Relaxed structures: SnTe

Hydrostatic pressure was applied to SnTe. The atoms and the lattice relaxed at each pressure.

SnTe (Fm-3m), relaxed in PW91 (SIESTA):
{"group": "Fm-3m", "cell": {"a": 6.44}, "sites": [["Sn", "4a", 0, 0, 0], ["Te", "4b", 0, 0, 0.5]]}

SnTe (Fm-3m), at 1.5 GPa, relaxed in PBE (GPAW):
{"group": "Fm-3m", "cell": {"a": 6.318}, "sites": [["Sn", "4a", 0, 0, 0], ["Te", "4b", 0, 0, 0.5]]}

SnTe (Fm-3m), at 1.5 GPa, relaxed in PW91 (SIESTA):
{"group": "Fm-3m", "cell": {"a": 6.373}, "sites": [["Sn", "4a", 0, 0, 0], ["Te", "4b", 0, 0, 0.5]]}

SnTe (Fm-3m), at 3 GPa, relaxed in PBE (GPAW):
{"group": "Fm-3m", "cell": {"a": 6.256}, "sites": [["Sn", "4a", 0, 0, 0], ["Te", "4b", 0, 0, 0.5]]}

SnTe (Fm-3m), at 3 GPa, relaxed in PW91 (SIESTA):
{"group": "Fm-3m", "cell": {"a": 6.31}, "sites": [["Sn", "4a", 0, 0, 0], ["Te", "4b", 0, 0, 0.5]]}

SnTe (Fm-3m), at 6 GPa, relaxed in PW91 (SIESTA):
{"group": "Fm-3m", "cell": {"a": 6.209}, "sites": [["Sn", "4a", 0, 0, 0], ["Te", "4b", 0, 0, 0.5]]}
